Relaxed structures: Cu2CdSnTe4

In Cu2CdSnTe4, one Cd atom in 4 was replaced by Si, P or Ir. All runs used one cell of 32 atoms, in which the atoms and the lattice relaxed.

Cu2CdSnTe4 (I-42m), relaxed in r2SCAN+D3(BJ):
{"group": "I-42m", "cell": {"a": 6.218, "c": 12.283}, "sites": [["Cd", "2a", 0, 0, 0], ["Cu", "4d", 0, 0.5, 0.25], ["Sn", "2b", 0, 0, 0.5], ["Te", "8i", 0.2477, 0.2477, 0.6418]]}

Si substituting for Cd in Cu2CdSnTe4 (I-42m), 1 in 4, relaxed in r2SCAN:
{"group": "I-4m2", "cell": {"a": 8.877, "c": 24.443}, "sites": [["Cd", "2b", 0, 0, 0.5], ["Cd", "2c", 0, 0.5, 0.25], ["Cd", "2d", 0, 0.5, 0.75], ["Cu", "16j", 0.2416, 0.2461, 0.876], ["Si", "2a", 0, 0, 0], ["Sn", "4e", 0, 0, 0.2578], ["Sn", "4f", 0, 0.5, 0.5004], ["Te", "8i", 0, 0.2251, 0.0658], ["Te", "8i", 0, 0.2435, 0.8176], ["Te", "8i", 0, 0.2522, 0.572], ["Te", "8i", 0, 0.2625, 0.3268]]}

Si substituting for Cd in Cu2CdSnTe4 (I-42m), 1 in 4, relaxed in PBEsol:
{"group": "I-4m2", "cell": {"a": 8.792, "c": 24.23}, "sites": [["Cd", "2b", 0, 0, 0.5], ["Cd", "2c", 0, 0.5, 0.25], ["Cd", "2d", 0, 0.5, 0.75], ["Cu", "16j", 0.2418, 0.2464, 0.8761], ["Si", "2a", 0, 0, 0], ["Sn", "4e", 0, 0, 0.2581], ["Sn", "4f", 0, 0.5, 0.5002], ["Te", "8i", 0, 0.2254, 0.0672], ["Te", "8i", 0, 0.2447, 0.8182], ["Te", "8i", 0, 0.2506, 0.5726], ["Te", "8i", 0, 0.2645, 0.3276]]}

Si substituting for Cd in Cu2CdSnTe4 (I-42m), 1 in 4, relaxed in r2SCAN+D3(BJ):
{"group": "I-4m2", "cell": {"a": 8.825, "c": 24.258}, "sites": [["Cd", "2b", 0, 0, 0.5], ["Cd", "2c", 0, 0.5, 0.25], ["Cd", "2d", 0, 0.5, 0.75], ["Cu", "16j", 0.2414, 0.2459, 0.8762], ["Si", "2a", 0, 0, 0], ["Sn", "4e", 0, 0, 0.2582], ["Sn", "4f", 0, 0.5, 0.5001], ["Te", "8i", 0, 0.2253, 0.0659], ["Te", "8i", 0, 0.2432, 0.8175], ["Te", "8i", 0, 0.2523, 0.572], ["Te", "8i", 0, 0.2631, 0.3271]]}

P substituting for Cd in Cu2CdSnTe4 (I-42m), 1 in 4, relaxed in r2SCAN:
{"group": "I-4m2", "cell": {"a": 8.882, "c": 24.504}, "sites": [["Cd", "2b", 0, 0, 0.5], ["Cd", "2c", 0, 0.5, 0.25], ["Cd", "2d", 0, 0.5, 0.75], ["Cu", "16j", 0.2465, 0.2472, 0.8756], ["P", "2a", 0, 0, 0], ["Sn", "4e", 0, 0, 0.2536], ["Sn", "4f", 0, 0.5, 0.5002], ["Te", "8i", 0, 0.2438, 0.0687], ["Te", "8i", 0, 0.2453, 0.8196], ["Te", "8i", 0, 0.2526, 0.5714], ["Te", "8i", 0, 0.2545, 0.3239]]}

P substituting for Cd in Cu2CdSnTe4 (I-42m), 1 in 4, relaxed in PBEsol:
{"group": "I-4m2", "cell": {"a": 8.783, "c": 24.377}, "sites": [["Cd", "2b", 0, 0, 0.5], ["Cd", "2c", 0, 0.5, 0.25], ["Cd", "2d", 0, 0.5, 0.75], ["Cu", "16j", 0.2463, 0.2483, 0.8755], ["P", "2a", 0, 0, 0], ["Sn", "4e", 0, 0, 0.2539], ["Sn", "4f", 0, 0.5, 0.5001], ["Te", "8i", 0, 0.2416, 0.0702], ["Te", "8i", 0, 0.2468, 0.8201], ["Te", "8i", 0, 0.2505, 0.572], ["Te", "8i", 0, 0.2569, 0.3247]]}

P substituting for Cd in Cu2CdSnTe4 (I-42m), 1 in 4, relaxed in r2SCAN+D3(BJ):
{"group": "I-4m2", "cell": {"a": 8.829, "c": 24.331}, "sites": [["Cd", "2b", 0, 0, 0.5], ["Cd", "2c", 0, 0.5, 0.25], ["Cd", "2d", 0, 0.5, 0.75], ["Cu", "16j", 0.2463, 0.2472, 0.8757], ["P", "2a", 0, 0, 0], ["Sn", "4e", 0, 0, 0.2538], ["Sn", "4f", 0, 0.5, 0.5001], ["Te", "8i", 0, 0.2436, 0.0687], ["Te", "8i", 0, 0.2453, 0.8196], ["Te", "8i", 0, 0.2525, 0.5715], ["Te", "8i", 0, 0.2549, 0.3241]]}

Ir substituting for Cd in Cu2CdSnTe4 (I-42m), 1 in 4, spin-polarized, relaxed in r2SCAN:
{"group": "I-4m2", "cell": {"a": 8.816, "c": 24.452}, "sites": [["Cd", "2b", 0, 0, 0.5], ["Cd", "2c", 0, 0.5, 0.25], ["Cd", "2d", 0, 0.5, 0.75], ["Cu", "16j", 0.244, 0.2458, 0.1228], ["Ir", "2a", 0, 0, 0], ["Sn", "4e", 0, 0, 0.2539], ["Sn", "4f", 0, 0.5, 0.0029], ["Te", "8i", 0, 0.2265, 0.0648], ["Te", "8i", 0, 0.2453, 0.8199], ["Te", "8i", 0, 0.2546, 0.3247], ["Te", "8i", 0, 0.2554, 0.5703]]}

Ir substituting for Cd in Cu2CdSnTe4 (I-42m), 1 in 4, spin-polarized, relaxed in PBEsol:
{"group": "I-4m2", "cell": {"a": 8.746, "c": 24.227}, "sites": [["Cd", "2b", 0, 0, 0.5], ["Cd", "2c", 0, 0.5, 0.25], ["Cd", "2d", 0, 0.5, 0.75], ["Cu", "16j", 0.2451, 0.2456, 0.123], ["Ir", "2a", 0, 0, 0], ["Sn", "4e", 0, 0, 0.2543], ["Sn", "4f", 0, 0.5, 0.0036], ["Te", "8i", 0, 0.2243, 0.066], ["Te", "8i", 0, 0.2474, 0.8206], ["Te", "8i", 0, 0.2543, 0.5707], ["Te", "8i", 0, 0.2577, 0.3258]]}

Ir substituting for Cd in Cu2CdSnTe4 (I-42m), 1 in 4, spin-polarized, relaxed in r2SCAN+D3(BJ):
{"group": "I-4m2", "cell": {"a": 8.773, "c": 24.229}, "sites": [["Cd", "2b", 0, 0, 0.5], ["Cd", "2c", 0, 0.5, 0.25], ["Cd", "2d", 0, 0.5, 0.75], ["Cu", "16j", 0.2439, 0.2459, 0.1227], ["Ir", "2a", 0, 0, 0], ["Sn", "4e", 0, 0, 0.2541], ["Sn", "4f", 0, 0.5, 0.003], ["Te", "8i", 0, 0.2275, 0.0648], ["Te", "8i", 0, 0.2452, 0.82], ["Te", "8i", 0, 0.2552, 0.3251], ["Te", "8i", 0, 0.2554, 0.5704]]}
